Crystal record: Mn3CoSe4 (P-43m)

This crystal was derived from Cu3CoSe4 (P-43m) by replacing Cu by Mn.

How was it computed?
Structure relaxed by PBEsol in the program VASP. Also run on that structure: WC (GPAW).

Computing times, on virtual CPUs of a shared Intel Xeon server
Method | k-points | One run
PBEsol (VASP) | 7×7×7 | not given
WC (GPAW) | 7×7×7 | 3.9 min on 2 CPUs
r2SCAN (GPAW) | 7×7×7 | 3 min on 8 CPUs
HSE06 (VASP) | 6×6×6 | not given
PBEsol+DMFT (w2dynamics) | 6×6×6 | not given
One run is the wall time to compute the 8-atom cell from scratch, at fixed geometry with those k-points, plus any analysis of its bands, orbitals and charges, which differs between methods. HSE06 (VASP) takes its exact exchange from every second k-point along each axis. DMFT's k-points and times are for primitive cells, which can have fewer atoms, and one run covers its bands and all the iterations of its loop.

The orbital moments come from the runs for the magnetic anisotropy, which add spin-orbit coupling to each method's collinear density on a finer k-mesh than the one listed (in the first method, 8×8×8), with the spins along a cube axis. The element is Mn. Such a moment is a mean over its atoms, is positive along an atom's spin, and counts only what lies near the atom, in a way that differs between programs. In tests, PBEsol's were about right for Ni, but 25 to 40% below the measured ones for Fe and Co. Bulk Mn3CoSe4 was computed with parallel spins. At its relaxed geometry under PBEsol, one antiparallel start ends about 65 meV per magnetic atom lower, so the moment, gap and stability given are not the ground state's.

What does the calculation predict?
Property | Method and value
Spin moment per atom (μB) | WC gives 1.48
Orbital moment of the most magnetic element (μB) | WC gives 0.017

r2SCAN in the program GPAW disagrees on the spin moment per atom, giving 1.94 μB. Dynamical mean-field theory (PBEsol+DMFT in w2dynamics; U = 7.3 eV and J = 0.88 eV on Co d; U = 6 eV and J = 0.76 eV on Mn d; a static U of 3 eV on Se p) describes the paramagnet at 600 K. Such results depend on U and J, and some true Mott insulators stay metals. The paramagnet is a bad metal, in which d electrons of Mn scatter too strongly to form quasiparticles, so it has no mass enhancement. It has unscreened d moments of up to 3.9 μB.

What is known of its stability?
At 0 K, the machine-learned potential MACE-MPA-0 finds no imaginary vibration in a supercell of 64 atoms.

Where are the atoms?
The crystal is cubic (P-43m). Its primitive cell in POSCAR format:
Mn3CoSe4
1.0
5.6671 0 0
0 5.6671 0
0 0 5.6671
Co Mn Se
1 3 4
Direct
0.5 0.5 0.5
0 0.5 0.5
0.5 0 0.5
0.5 0.5 0
0.2583 0.2583 0.2583
0.2583 0.7417 0.7417
0.7417 0.7417 0.2583
0.7417 0.2583 0.7417